Monoclinic Zr3Te2S2Se2 from first principles

Zr3Te2S2Se2 was built from Hf3S4Se2 (Cm; itself made from HfS2 by substitution) by replacing Hf by Zr, then replacing 50% of the S by Te in an ordered pattern.

Structure relaxed by r2SCAN+rVV10 in our DFT code. Also run on that structure: vdW-DF-cx (Quantum ESPRESSO). Relaxed separately: rVV10 (our DFT code).

Computing times, on virtual CPUs of a shared AMD EPYC server
Method | k-points | One run
r2SCAN+rVV10 (our DFT code) | 8×8×4 | 96 s on 2 CPUs
rVV10 (our DFT code) | 8×8×4 | 2.2 min on 1 CPU
vdW-DF-cx (Quantum ESPRESSO) | 8×8×4 | not given
r2SCAN (our DFT code) | 8×8×4 | 2 min on 1 CPU
MN15-L (VASP) | 8×8×4 | not given
One run is the wall time to compute the 9-atom cell from scratch, at fixed geometry with those k-points, plus any analysis of its bands, orbitals and charges, which differs between methods.

The formation energy's elemental references include the S8 molecule. The density of states is a broadened average over interpolated bands, and can be 20% or more from the value at the Fermi level itself.

Method | Formation energy (eV/atom) | Volume per atom (Å³) | Density of states within 0.4 eV of E_F (states/eV per atom)
r2SCAN+rVV10 | −1.490 | 26.78 | 0.19
rVV10 | −1.275 | 27.10 | 0.25
vdW-DF-cx | n/a | n/a | 0.24

It has no band gap in r2SCAN+rVV10, and the states at the Fermi level are mainly Zr d. Local-orbital LDA in the program CP2K disagrees on the volume per atom, giving 24.70 Å³.

At 0 K, r2SCAN+rVV10 finds it unstable, with imaginary vibration at the zone centre (down to 65i cm⁻¹).

The crystal is monoclinic (Cm). Its primitive cell in extended XYZ format, in Å:
9
Lattice="0 -3.7955 0 -7.2065 1.8978 0.0365 2.6436 0 -8.8265" pbc="T T T"
S -2.263 0 -1.326
S -3.8 -1.898 -4.203
Te -6.091 0 -1.811
Te 1.481 -1.898 -6.973
Se -2.219 -1.898 -7.519
Se -0.657 0 -4.614
Zr -0.043 0 -0.006
Zr -1.617 -1.898 -2.921
Zr -3.043 0 -5.786